Relaxed structures: Sr2Zn4GaSn3

In Sr2Zn4GaSn3, one Sn atom in 12 (4-fold site) was replaced by In, Sb or Bi. All runs used one cell of 40 atoms, in which the atoms and the lattice relaxed.

Sr2Zn4GaSn3 (P-4m2), relaxed in r2SCAN:
{"group": "P-4m2", "cell": {"a": 4.513, "c": 11.387}, "sites": [["Ga", "1c", 0.5, 0.5, 0.5], ["Sn", "1d", 0, 0, 0.5], ["Sn", "2g", 0, 0.5, 0.1358], ["Sr", "2g", 0, 0.5, 0.7483], ["Zn", "1a", 0, 0, 0], ["Zn", "1b", 0.5, 0.5, 0], ["Zn", "2g", 0, 0.5, 0.368]]}

In substituting for Sn (4-fold site) in Sr2Zn4GaSn3 (P-4m2), 1 in 12, relaxed in r2SCAN:
{"group": "I-4m2", "cell": {"a": 8.997, "c": 22.872}, "sites": [["Ga", "8g", 0.2465, 0.2465, 0], ["In", "2a", 0, 0, 0], ["Sn", "2b", 0, 0, 0.5], ["Sn", "4f", 0, 0.5, 0.5008], ["Sn", "8i", 0, 0.2502, 0.3186], ["Sn", "8i", 0, 0.2505, 0.818], ["Sr", "8i", 0, 0.2496, 0.1232], ["Sr", "8i", 0, 0.2499, 0.6232], ["Zn", "2c", 0, 0.5, 0.25], ["Zn", "2d", 0, 0.5, 0.75], ["Zn", "4e", 0, 0, 0.2503], ["Zn", "8h", 0.2497, 0.2503, 0.25], ["Zn", "8i", 0, 0.2477, 0.9337], ["Zn", "8i", 0, 0.2506, 0.4347]]}

In substituting for Sn (4-fold site) in Sr2Zn4GaSn3 (P-4m2), 1 in 12, relaxed in PBEsol:
{"group": "I-4m2", "cell": {"a": 8.92, "c": 22.672}, "sites": [["Ga", "8g", 0.2469, 0.2469, 0], ["In", "2a", 0, 0, 0], ["Sn", "2b", 0, 0, 0.5], ["Sn", "4f", 0, 0.5, 0.5009], ["Sn", "8i", 0, 0.2503, 0.3186], ["Sn", "8i", 0, 0.2504, 0.818], ["Sr", "8i", 0, 0.2497, 0.1237], ["Sr", "8i", 0, 0.2499, 0.6238], ["Zn", "2c", 0, 0.5, 0.25], ["Zn", "2d", 0, 0.5, 0.75], ["Zn", "4e", 0, 0, 0.2503], ["Zn", "8h", 0.2496, 0.2504, 0.25], ["Zn", "8i", 0, 0.2476, 0.9334], ["Zn", "8i", 0, 0.2507, 0.4344]]}

Sb substituting for Sn (4-fold site) in Sr2Zn4GaSn3 (P-4m2), 1 in 12, relaxed in r2SCAN:
{"group": "I-4m2", "cell": {"a": 9.067, "c": 22.66}, "sites": [["Ga", "8g", 0.2459, 0.2459, 0.5], ["Sb", "2a", 0, 0, 0], ["Sn", "2b", 0, 0, 0.5], ["Sn", "4f", 0, 0.5, 0.0015], ["Sn", "8i", 0, 0.2495, 0.8181], ["Sn", "8i", 0, 0.2495, 0.3171], ["Sr", "8i", 0, 0.25, 0.6251], ["Sr", "8i", 0, 0.251, 0.125], ["Zn", "2c", 0, 0.5, 0.25], ["Zn", "2d", 0, 0.5, 0.75], ["Zn", "4e", 0, 0, 0.2495], ["Zn", "8h", 0.2494, 0.2506, 0.75], ["Zn", "8i", 0, 0.2487, 0.4331], ["Zn", "8i", 0, 0.254, 0.9347]]}

Sb substituting for Sn (4-fold site) in Sr2Zn4GaSn3 (P-4m2), 1 in 12, relaxed in PBEsol:
{"group": "I-4m2", "cell": {"a": 8.98, "c": 22.502}, "sites": [["Ga", "8g", 0.2467, 0.2467, 0.5], ["Sb", "2a", 0, 0, 0], ["Sn", "2b", 0, 0, 0.5], ["Sn", "4f", 0, 0.5, 0.0015], ["Sn", "8i", 0, 0.2495, 0.3172], ["Sn", "8i", 0, 0.2496, 0.8182], ["Sr", "8i", 0, 0.25, 0.6251], ["Sr", "8i", 0, 0.2511, 0.1254], ["Zn", "2c", 0, 0.5, 0.25], ["Zn", "2d", 0, 0.5, 0.75], ["Zn", "4e", 0, 0, 0.2495], ["Zn", "8h", 0.2494, 0.2506, 0.75], ["Zn", "8i", 0, 0.2487, 0.433], ["Zn", "8i", 0, 0.2538, 0.9345]]}

Bi substituting for Sn (4-fold site) in Sr2Zn4GaSn3 (P-4m2), 1 in 12, relaxed in r2SCAN:
{"group": "I-4m2", "cell": {"a": 9.085, "c": 22.705}, "sites": [["Bi", "2a", 0, 0, 0], ["Ga", "8g", 0.2455, 0.2455, 0.5], ["Sn", "2b", 0, 0, 0.5], ["Sn", "4f", 0, 0.5, 0.0023], ["Sn", "8i", 0, 0.2494, 0.3168], ["Sn", "8i", 0, 0.25, 0.8177], ["Sr", "8i", 0, 0.2492, 0.6256], ["Sr", "8i", 0, 0.2516, 0.1262], ["Zn", "2c", 0, 0.5, 0.25], ["Zn", "2d", 0, 0.5, 0.75], ["Zn", "4e", 0, 0, 0.2494], ["Zn", "8h", 0.2495, 0.2505, 0.75], ["Zn", "8i", 0, 0.2483, 0.4329], ["Zn", "8i", 0, 0.26, 0.9336]]}

Bi substituting for Sn (4-fold site) in Sr2Zn4GaSn3 (P-4m2), 1 in 12, relaxed in PBEsol:
{"group": "I-4m2", "cell": {"a": 8.998, "c": 22.539}, "sites": [["Bi", "2a", 0, 0, 0], ["Ga", "8g", 0.2463, 0.2463, 0.5], ["Sn", "2b", 0, 0, 0.5], ["Sn", "4f", 0, 0.5, 0.0026], ["Sn", "8i", 0, 0.2493, 0.3169], ["Sn", "8i", 0, 0.25, 0.8178], ["Sr", "8i", 0, 0.2493, 0.6257], ["Sr", "8i", 0, 0.2516, 0.1265], ["Zn", "2c", 0, 0.5, 0.25], ["Zn", "2d", 0, 0.5, 0.75], ["Zn", "4e", 0, 0, 0.2494], ["Zn", "8h", 0.2494, 0.2506, 0.75], ["Zn", "8i", 0, 0.2481, 0.4327], ["Zn", "8i", 0, 0.2601, 0.9334]]}
